Relaxed structures: Ti3Mo2Zn

Films of Ti3Mo2Zn with (101) faces were cut to different thicknesses. Each has the bulk's composition, and bare surfaces. Indices refer to the conventional cell of the ordered crystal (P4/mmm). On the cubic axes of the simpler crystal in which Zn and Mo aren't told apart, (101) is of the type {310}. The in-plane lattice was held at the bulk's, and all atoms relaxed.

Ti3Mo2Zn (P4/mmm), relaxed in PBEsol:
{"group": "P4/mmm", "cell": {"a": 3.181, "c": 9.088}, "sites": [["Mo", "2h", 0.5, 0.5, 0.1725], ["Ti", "1a", 0, 0, 0], ["Ti", "2g", 0, 0, 0.325], ["Zn", "1d", 0.5, 0.5, 0.5]]}

The (101) surface of Ti3Mo2Zn (P4/mmm), 6.0 Å film, relaxed in r2SCAN:
12
Lattice="9.7259 0 0 0 3.207 0 0 0 17.9693" pbc="T T F"
Ti 5.875 0 6.663
Mo 0.994 1.603 6.769
Zn 3.774 1.603 7.392
Ti 8.793 0 7.553
Mo 6.666 1.603 8.387
Ti 1.824 0 8.46
Ti 4.716 0 9.51
Mo 9.601 1.603 9.582
Ti 7.473 0 10.416
Zn 2.767 1.603 10.578
Mo 5.547 1.603 11.201
Ti 0.666 0 11.306

The (101) surface of Ti3Mo2Zn (P4/mmm), 6.0 Å film, relaxed in PBEsol:
12
Lattice="9.6283 0 0 0 3.1811 0 0 0 17.9693" pbc="T T F"
Ti 5.843 0 6.669
Mo 0.991 1.591 6.801
Zn 3.736 1.591 7.372
Ti 8.712 0 7.548
Mo 6.605 1.591 8.4
Ti 1.813 0 8.491
Ti 4.662 0 9.478
Mo 9.499 1.591 9.569
Ti 7.392 0 10.421
Zn 2.739 1.591 10.597
Mo 5.484 1.591 11.169
Ti 0.633 0 11.3

The (101) surface of Ti3Mo2Zn (P4/mmm), 9.0 Å film, relaxed in r2SCAN:
18
Lattice="9.7259 0 0 0 3.207 0 0 0 20.9717" pbc="T T F"
Ti 5.931 0 6.705
Mo 1.068 1.603 6.705
Ti 8.833 0 7.545
Zn 3.833 1.603 7.452
Ti 1.876 0 8.415
Mo 6.673 1.603 8.417
Ti 4.786 0 9.536
Mo 9.644 1.603 9.498
Ti 7.602 0 10.486
Zn 2.74 1.603 10.486
Ti 0.693 0 11.435
Mo 5.561 1.603 11.474
Ti 3.603 0 12.556
Mo 8.532 1.603 12.555
Ti 6.372 0 13.427
Zn 1.646 1.603 13.52
Ti 9.274 0 14.267
Mo 4.411 1.603 14.266

The (101) surface of Ti3Mo2Zn (P4/mmm), 9.0 Å film, relaxed in PBEsol:
18
Lattice="9.6283 0 0 0 3.1811 0 0 0 20.9717" pbc="T T F"
Ti 5.887 0 6.708
Mo 1.034 1.591 6.741
Zn 3.785 1.591 7.435
Ti 8.736 0 7.553
Ti 1.847 0 8.445
Mo 6.606 1.591 8.43
Ti 4.737 0 9.513
Mo 9.547 1.591 9.514
Ti 7.526 0 10.486
Zn 2.712 1.591 10.486
Ti 0.688 0 11.459
Mo 5.505 1.591 11.457
Ti 3.577 0 12.527
Mo 8.446 1.591 12.542
Ti 6.316 0 13.419
Zn 1.639 1.591 13.537
Mo 4.39 1.591 14.231
Ti 9.165 0 14.263

The (101) surface of Ti3Mo2Zn (P4/mmm), 12.0 Å film, relaxed in r2SCAN:
24
Lattice="9.7259 0 0 0 3.207 0 0 0 23.9742" pbc="T T F"
Ti 5.96 0 6.715
Mo 1.107 1.603 6.702
Zn 3.859 1.603 7.438
Ti 8.877 0 7.527
Ti 1.908 0 8.421
Mo 6.698 1.603 8.419
Ti 4.809 0 9.547
Mo 9.668 1.603 9.475
Ti 7.626 0 10.498
Zn 2.751 1.603 10.517
Ti 0.702 0 11.431
Mo 5.579 1.603 11.466
Ti 3.715 0 12.543
Mo 8.564 1.603 12.508
Ti 6.518 0 13.476
Zn 1.667 1.603 13.457
Ti 9.334 0 14.428
Mo 4.475 1.603 14.499
Ti 2.51 0 15.554
Mo 7.445 1.603 15.555
Ti 5.266 0 16.447
Zn 0.559 1.603 16.536
Ti 8.184 0 17.26
Mo 3.31 1.603 17.272

The (101) surface of Ti3Mo2Zn (P4/mmm), 12.0 Å film, relaxed in PBEsol:
24
Lattice="9.6283 0 0 0 3.1811 0 0 0 23.9742" pbc="T T F"
Ti 5.904 0 6.734
Mo 1.062 1.591 6.744
Zn 3.8 1.591 7.438
Ti 8.769 0 7.543
Mo 6.619 1.591 8.446
Ti 1.867 0 8.461
Ti 4.74 0 9.534
Mo 9.557 1.591 9.499
Ti 7.539 0 10.509
Zn 2.71 1.591 10.525
Ti 0.687 0 11.456
Mo 5.523 1.591 11.459
Ti 3.686 0 12.518
Mo 8.479 1.591 12.515
Zn 1.663 1.591 13.449
Ti 6.462 0 13.465
Ti 9.261 0 14.44
Mo 4.445 1.591 14.475
Ti 2.506 0 15.513
Mo 7.382 1.591 15.528
Ti 5.232 0 16.431
Zn 0.573 1.591 16.536
Ti 8.097 0 17.241
Mo 3.311 1.591 17.23
